Relaxed structures: Tm

Biaxial strain was applied to pure Tm in the (0001) plane. Positive strain is tensile. The atoms and the rest of the lattice relaxed, so that the only stress is the imposed one.

Tm (P63/mmc), spin-polarized, relaxed in LDA (VASP):
{"group": "P6_3/mmc", "cell": {"a": 3.41, "c": 5.601}, "sites": [["Tm", "2c", "1/3", "2/3", 0.25]]}

Tm (P63/mmc), -3% biaxial strain in the (0001) plane, spin-polarized, relaxed in LDA (VASP):
{"group": "P6_3/mmc", "cell": {"a": 3.307, "c": 5.63}, "sites": [["Tm", "2c", "1/3", "2/3", 0.25]]}

Tm (P63/mmc), -1.5% biaxial strain in the (0001) plane, spin-polarized, relaxed in LDA (VASP):
{"group": "P6_3/mmc", "cell": {"a": 3.358, "c": 5.62}, "sites": [["Tm", "2c", "1/3", "2/3", 0.25]]}

Tm (P63/mmc), +1.5% biaxial strain in the (0001) plane, spin-polarized, relaxed in LDA (VASP):
{"group": "P6_3/mmc", "cell": {"a": 3.46, "c": 5.584}, "sites": [["Tm", "2c", "1/3", "2/3", 0.25]]}

Tm (P63/mmc), +3% biaxial strain in the (0001) plane, spin-polarized, relaxed in LDA (VASP):
{"group": "P6_3/mmc", "cell": {"a": 3.511, "c": 5.558}, "sites": [["Tm", "2c", "1/3", "2/3", 0.25]]}

Tm (P63/mmc), +3% biaxial strain in the (0001) plane, other dimensions held, spin-polarized, relaxed in LDA (VASP):
{"group": "P6_3/mmc", "cell": {"a": 3.511, "c": 5.599}, "sites": [["Tm", "2c", "1/3", "2/3", 0.25]]}
